Crystal record: Ni8CO (P4/mmm)

This crystal was modelled from Ni8CN (P4/mmm; itself made from Mn4N by substitution) by replacing N by O.

Method
The DFT code relaxed the cell in PBEsol, with the DFT code's soft PAW datasets, plane waves to 420 eV, Gaussian smearing of 0.1 eV.

Computing times, on virtual CPUs of a shared Intel Xeon (Granite Rapids) server
Method | k-points | One run
PBEsol | 9×9×5 | 2.3 min on 2 CPUs
One run is the wall time to compute the 10-atom cell from scratch, at fixed geometry with those k-points, plus any analysis of its bands, orbitals and charges, which differs between methods.

The density of states is a broadened average over interpolated bands, and can be 20% or more from the value at the Fermi level itself. The formation energy's elemental references include diamond-cubic C. Bulk Ni8CO was computed with parallel spins. At its relaxed geometry under PBEsol, the lower of two antiparallel starts ends about 15 meV per magnetic atom higher, and no other order was tried.

Properties
Property | PBEsol
Formation energy (eV/atom) | 0.052
Spin moment per atom (μB) | 0.23
Volume per atom (Å³) | 10.10
Density of states at E_F (states/eV per atom) | 1.34

It has no band gap in PBEsol, and the states at the Fermi level are mainly Ni d.

Stability
In PBEsol it is unstable against its elements.

Structure
The crystal is tetragonal (P4/mmm). Its primitive cell in JSON:
{"lattice_angstrom": [[3.6998, 0.0, 0.0], [0.0, 3.6998, 0.0], [0.0, 0.0, 7.3821]], "species": ["C", "O", "Ni", "Ni", "Ni", "Ni", "Ni", "Ni", "Ni", "Ni"], "fractional": [[0.5, 0.5, 0.0], [0.5, 0.5, 0.5], [0.0, 0.0, 0.7466], [0.5, 0.0, 0.0], [0.0, 0.5, 0.0], [0.5, 0.5, 0.7585], [0.0, 0.0, 0.2534], [0.5, 0.0, 0.5], [0.0, 0.5, 0.5], [0.5, 0.5, 0.2415]]}